Orthorhombic Y2MnNiCo2 from first principles

Y2MnNiCo2 was built from YMnCo (Imma) by making a 2 + 2 superlattice of Mn and Ni (010) planes ({100} on the underlying tetragonal axes).

Structure relaxed by PBEsol in a DFT program. Relaxed separately: the machine-learned potential MACE-MPA-0.

Computing times, on virtual CPUs of a shared Intel Xeon (Granite Rapids) server
Method | k-points | One run
PBEsol | 6×5×3 | 3.1 min on 16 CPUs
MACE-MPA-0 | n/a | under 1 s on 1 CPU
One run is the wall time to compute the 24-atom cell from scratch, at fixed geometry with those k-points, plus any analysis of its bands, orbitals and charges, which differs between methods.

The density of states is a broadened average over interpolated bands, and can be 20% or more from the value at the Fermi level itself. The formation energy's elemental references include antiferromagnetic fcc Mn. The spins were started parallel, and another order may lie lower.

Property | PBEsol | MACE-MPA-0
Formation energy (eV/atom) | −0.180 | −0.198
Spin moment per atom (μB) | 0.35 | n/a
Volume per atom (Å³) | 14.79 | 15.77
Bulk modulus (GPa) | n/a | 101
Density of states within 0.4 eV of E_F (states/eV per atom) | 1.11 | n/a

It has no band gap in PBEsol, and the states at the Fermi level are mainly Co d and Mn d.

At 0 K, MACE-MPA-0 finds no imaginary vibration in a supercell of 48 atoms.

data_Y2MnNiCo2
_symmetry_space_group_name_H-M 'Pmna'
_symmetry_Int_Tables_number 53
_cell_length_a 4.958
_cell_length_b 10.207
_cell_length_c 7.013
_cell_angle_alpha 90
_cell_angle_beta 90
_cell_angle_gamma 90
loop_
_atom_site_label
_atom_site_fract_x
_atom_site_fract_y
_atom_site_fract_z
Ni1 0.25 0.6244 0.25
Mn1 0.25 0.1268 0.25
Co1 0 0.5 0
Co2 0 0 0
Co3 0 0.2533 0.0104
Y1 0 0.3795 0.3769
Y2 0 0.1288 0.6275